Relaxed structures: LiO

In LiO, a fraction x of the O atoms was replaced by S. Every composition used one cell of 8 atoms with 4 of these sites, and the atoms and the lattice relaxed.

Li2SO (P63mc), unstable to distortion according to a learned potential, relaxed in PBEsol (VASP):
{"group": "P6_3mc", "cell": {"a": 3.618, "c": 8.513}, "sites": [["Li", "2a", 0, 0, 0.4973], ["Li", "2b", "1/3", "2/3", 0.2746], ["O", "2b", "1/3", "2/3", 0.842], ["S", "2b", "1/3", "2/3", 0.6362]]}
